Relaxed structures: Ta2W2S3Se5

One point defect at a time was put into Ta2W2S3Se5: S vacancy (site 2 of 3); Se-on-S antisite (site 2 of 3); S-on-W antisite (site 2 of 2). The perfect cell has 36 atoms. Its lattice was held, and the atoms relaxed.

Ta2W2S3Se5 (P3m1), relaxed in r2SCAN+rVV10:
{"group": "P3m1", "cell": {"a": 3.326, "c": 25.567}, "sites": [["S", "1a", 0, 0, 0.8117], ["S", "1b", "1/3", "2/3", 0.1883], ["S", "1b", "1/3", "2/3", 0.5648], ["Se", "1a", 0, 0, 0.3092], ["Se", "1a", 0, 0, 0.4424], ["Se", "1a", 0, 0, 0.9356], ["Se", "1b", "1/3", "2/3", 0.0613], ["Se", "1b", "1/3", "2/3", 0.6886], ["Ta", "1a", 0, 0, 0.1287], ["Ta", "1b", "1/3", "2/3", 0.3758], ["W", "1a", 0, 0, 0.6233], ["W", "1b", "1/3", "2/3", 0.8703]]}

Ta2W2S3Se5 (P3m1), relaxed in rVV10:
{"group": "P3m1", "cell": {"a": 3.372, "c": 25.636}, "sites": [["S", "1a", 0, 0, 0.8107], ["S", "1b", "1/3", "2/3", 0.1889], ["S", "1b", "1/3", "2/3", 0.5643], ["Se", "1a", 0, 0, 0.3083], ["Se", "1a", 0, 0, 0.4437], ["Se", "1a", 0, 0, 0.9363], ["Se", "1b", "1/3", "2/3", 0.0602], ["Se", "1b", "1/3", "2/3", 0.6898], ["Ta", "1a", 0, 0, 0.1288], ["Ta", "1b", "1/3", "2/3", 0.376], ["W", "1a", 0, 0, 0.6234], ["W", "1b", "1/3", "2/3", 0.8699]]}

A neutral S vacancy (site 2 of 3) in Ta2W2S3Se5 (P3m1), 36-atom cell, relaxed in r2SCAN+rVV10:
{"group": "P31m", "cell": {"a": 5.761, "c": 25.567}, "sites": [["S", "2b", "1/3", "2/3", 0.1883], ["S", "3c", 0, 0.6665, 0.8117], ["S", "3c", 0, 0.6666, 0.4347], ["Se", "1a", 0, 0, 0.0674], ["Se", "1a", 0, 0, 0.5573], ["Se", "1a", 0, 0, 0.6906], ["Se", "2b", "1/3", "2/3", 0.0646], ["Se", "2b", "1/3", "2/3", 0.5573], ["Se", "2b", "1/3", "2/3", 0.6906], ["Se", "3c", 0, 0.667, 0.9388], ["Se", "3c", 0, 0.667, 0.3109], ["Ta", "1a", 0, 0, 0.8713], ["Ta", "2b", "1/3", "2/3", 0.8714], ["Ta", "3c", 0, 0.6667, 0.624], ["W", "1a", 0, 0, 0.3762], ["W", "2b", "1/3", "2/3", 0.3761], ["W", "3c", 0, 0.6649, 0.1303]]}

A neutral S vacancy (site 2 of 3) in Ta2W2S3Se5 (P3m1), 36-atom cell, relaxed in rVV10:
{"group": "P31m", "cell": {"a": 5.841, "c": 25.636}, "sites": [["S", "2b", "1/3", "2/3", 0.1897], ["S", "3c", 0, 0.6665, 0.8112], ["S", "3c", 0, 0.6666, 0.435], ["Se", "1a", 0, 0, 0.0668], ["Se", "1a", 0, 0, 0.5561], ["Se", "1a", 0, 0, 0.6915], ["Se", "2b", "1/3", "2/3", 0.0643], ["Se", "2b", "1/3", "2/3", 0.5561], ["Se", "2b", "1/3", "2/3", 0.6916], ["Se", "3c", 0, 0.6671, 0.3094], ["Se", "3c", 0, 0.6671, 0.9399], ["Ta", "1a", 0, 0, 0.8712], ["Ta", "2b", "1/3", "2/3", 0.8714], ["Ta", "3c", 0, 0.6667, 0.6238], ["W", "1a", 0, 0, 0.3759], ["W", "2b", "1/3", "2/3", 0.3758], ["W", "3c", 0, 0.6659, 0.1311]]}

A neutral Se-on-S antisite (site 2 of 3) in Ta2W2S3Se5 (P3m1), 36-atom cell, relaxed in r2SCAN+rVV10:
{"group": "P31m", "cell": {"a": 5.761, "c": 25.567}, "sites": [["S", "2b", "1/3", "2/3", 0.1867], ["S", "3c", 0, 0.6666, 0.8111], ["S", "3c", 0, 0.6669, 0.4364], ["Se", "1a", 0, 0, 0.0643], ["Se", "1a", 0, 0, 0.1925], ["Se", "1a", 0, 0, 0.5579], ["Se", "1a", 0, 0, 0.6911], ["Se", "2b", "1/3", "2/3", 0.0624], ["Se", "2b", "1/3", "2/3", 0.5579], ["Se", "2b", "1/3", "2/3", 0.6911], ["Se", "3c", 0, 0.666, 0.3126], ["Se", "3c", 0, 0.6668, 0.9381], ["Ta", "1a", 0, 0, 0.8707], ["Ta", "2b", "1/3", "2/3", 0.8707], ["Ta", "3c", 0, 0.6667, 0.6245], ["W", "1a", 0, 0, 0.3777], ["W", "2b", "1/3", "2/3", 0.3779], ["W", "3c", 0, 0.6613, 0.1281]]}

A neutral Se-on-S antisite (site 2 of 3) in Ta2W2S3Se5 (P3m1), 36-atom cell, relaxed in rVV10:
{"group": "P31m", "cell": {"a": 5.841, "c": 25.636}, "sites": [["S", "2b", "1/3", "2/3", 0.1878], ["S", "3c", 0, 0.6666, 0.8104], ["S", "3c", 0, 0.6669, 0.4369], ["Se", "1a", 0, 0, 0.0636], ["Se", "1a", 0, 0, 0.1938], ["Se", "1a", 0, 0, 0.5568], ["Se", "1a", 0, 0, 0.6921], ["Se", "2b", "1/3", "2/3", 0.0616], ["Se", "2b", "1/3", "2/3", 0.5568], ["Se", "2b", "1/3", "2/3", 0.6921], ["Se", "3c", 0, 0.6659, 0.3114], ["Se", "3c", 0, 0.6668, 0.9391], ["Ta", "1a", 0, 0, 0.8705], ["Ta", "2b", "1/3", "2/3", 0.8706], ["Ta", "3c", 0, 0.6667, 0.6245], ["W", "1a", 0, 0, 0.3777], ["W", "2b", "1/3", "2/3", 0.3779], ["W", "3c", 0, 0.6609, 0.1285]]}

A neutral S-on-W antisite (site 2 of 2) in Ta2W2S3Se5 (P3m1), 36-atom cell, relaxed in r2SCAN+rVV10:
36
Lattice="0 5.7609 0 -4.9891 -2.8805 0 0 0 25.5666" pbc="T T T"
Se -0.111 -0.061 1.595
Se -3.427 0.087 1.646
Se -1.64 2.754 1.646
S -2.627 -1.513 3.252
W -1.672 0.891 3.344
W -0.067 3.871 3.344
S -0.08 -0.043 4.797
S -3.434 0.136 4.834
S -1.602 2.723 4.834
Se -3.348 -1.93 7.936
Se -1.683 0.949 7.937
Se -0.022 3.833 7.937
W -3.348 -0.01 9.604
W -0.021 -0.009 9.605
W -1.685 2.871 9.604
S -3.347 -1.93 11.102
S -1.685 0.951 11.102
S -0.022 3.831 11.102
Se -3.344 -0.007 14.255
Se -0.017 -0.007 14.255
Se -1.68 2.873 14.255
Ta -3.342 -1.927 15.959
Ta -1.68 0.952 15.959
Ta -0.019 3.834 15.959
Se -3.344 -0.007 17.663
Se -0.017 -0.007 17.663
Se -1.68 2.873 17.663
S -3.345 -1.928 20.775
S -1.678 0.956 20.776
S -0.013 3.834 20.776
Ta -3.336 -0.01 22.299
Ta -0.021 -0.009 22.303
Ta -1.679 2.881 22.299
Se -3.343 -1.927 24.026
Se -1.68 0.957 24.025
Se -0.014 3.832 24.025

A neutral S-on-W antisite (site 2 of 2) in Ta2W2S3Se5 (P3m1), 36-atom cell, relaxed in rVV10:
36
Lattice="0 5.8406 0 -5.0581 -2.9203 0 0 0 25.6362" pbc="T T T"
Se -0.119 -0.066 1.579
Se -3.485 0.096 1.626
Se -1.662 2.779 1.626
S -2.665 -1.535 3.249
W -1.702 0.896 3.372
W -0.078 3.923 3.372
S -0.09 -0.049 4.843
S -3.494 0.15 4.884
S -1.62 2.744 4.884
Se -3.398 -1.959 7.93
Se -1.71 0.96 7.933
Se -0.026 3.884 7.933
W -3.398 -0.012 9.634
W -0.025 -0.011 9.635
W -1.712 2.909 9.634
S -3.397 -1.958 11.151
S -1.712 0.962 11.151
S -0.026 3.882 11.151
Se -3.386 -0.005 14.261
Se -0.014 -0.005 14.261
Se -1.7 2.915 14.261
Ta -3.385 -1.952 15.998
Ta -1.7 0.968 15.998
Ta -0.014 3.889 15.998
Se -3.386 -0.005 17.735
Se -0.013 -0.005 17.735
Se -1.699 2.915 17.735
S -3.384 -1.951 20.811
S -1.695 0.97 20.812
S -0.01 3.892 20.812
Ta -3.381 -0.004 22.353
Ta -0.012 -0.004 22.357
Ta -1.697 2.919 22.353
Se -3.383 -1.95 24.115
Se -1.698 0.972 24.112
Se -0.01 3.888 24.112
